Ag6ZnMg (P4/mmm)

This crystal was modelled from Ag6ZnIn (P4/mmm; itself made from Ag3In by substitution) by replacing In by Mg.

VASP relaxed the cell in PBE, with PBE PAW potentials (Mg, Zn, Ag), a 450 eV cutoff, Gaussian smearing of 0.1 eV. A copy was also relaxed with the machine-learned potential PET-OMAD-S.

Computing times, on virtual CPUs of a shared server
Method | k-points | One run
PBE (VASP) | 9×9×5 | 1.9 min on 1 CPU
PET-OMAD-S | n/a | under 1 s on 1 CPU
One run is the wall time to compute the 8-atom cell from scratch, at fixed geometry with those k-points, plus any analysis of its bands, orbitals and charges, which differs between methods.

The density of states is a broadened average over interpolated bands, and can be 20% or more from the value at the Fermi level itself. A review of the runs doubts the density of states from PBE (VASP), as the k-mesh, or the interpolation on it, may be too coarse.

The crystal is tetragonal (P4/mmm). Its primitive cell in extended XYZ format, in Å:
8
Lattice="4.1538 0 0 0 0 4.1538 0 -8.1158 0" pbc="T T T"
Zn 0 -4.058 0
Ag 2.077 0 2.077
Ag 2.077 -6.047 0
Ag 0 -6.047 2.077
Ag 2.077 -4.058 2.077
Ag 2.077 -2.069 0
Ag 0 -2.069 2.077
Mg 0 0 0

At 0 K, PET-OMAD-S finds no imaginary vibration in a supercell of 32 atoms.

Property | PBE | PET-OMAD-S
Formation energy (eV/atom) | −0.098 | −0.105
Volume per atom (Å³) | 17.50 | 16.39
Bulk modulus (GPa) | n/a | 100
Density of states at E_F (states/eV per atom) | 0.27 | n/a

It has no band gap in PBE.